Crystal record: Hf4CN3 (I4/mmm)

The starting structure is that of HfN (Fm-3m), with 1/4 of the N replaced by C in one ordered arrangement.

VASP relaxed the cell in r2SCAN, with PBE PAW potentials (C, N, Hf_pv), a 520 eV cutoff, Gaussian smearing of 0.1 eV. A copy was also relaxed with the machine-learned potential MACE-MPA-0.

Computing times, on virtual CPUs of a shared Intel Xeon server
Method | k-points | One run
r2SCAN (VASP) | 11×11×11 | not given
r2SCAN (GPAW) | 11×11×11 | 9.4 min on 8 CPUs
revTPSS (VASP) | 11×11×11 | not given
MACE-MPA-0 | n/a | under 1 s on 1 CPU
One run is the wall time to compute the 8-atom cell from scratch, at fixed geometry with those k-points, plus any analysis of its bands, orbitals and charges, which differs between methods.

The formation energy's elemental references include diamond-cubic C. The density of states is a broadened average over interpolated bands, and can be 20% or more from the value at the Fermi level itself.

Tetragonal, I4/mmm (No. 139), with a = 4.537 Å, c = 9.112 Å
C 2b (0, 0, 1/2)
N 4d (0, 1/2, 1/4), 2a (0, 0, 0)
Hf 4c (0, 1/2, 0), 4e (0, 0, 0.256)

At 0 K, PBEsol in the program VASP finds no imaginary vibration at the zone centre.

Property | Method and value
Formation energy (eV/atom) | r2SCAN gives −1.843, MACE-MPA-0 gives −1.671
Bulk modulus (GPa) | MACE-MPA-0 gives 299
Density of states within 0.4 eV of E_F (states/eV per atom) | r2SCAN gives 0.24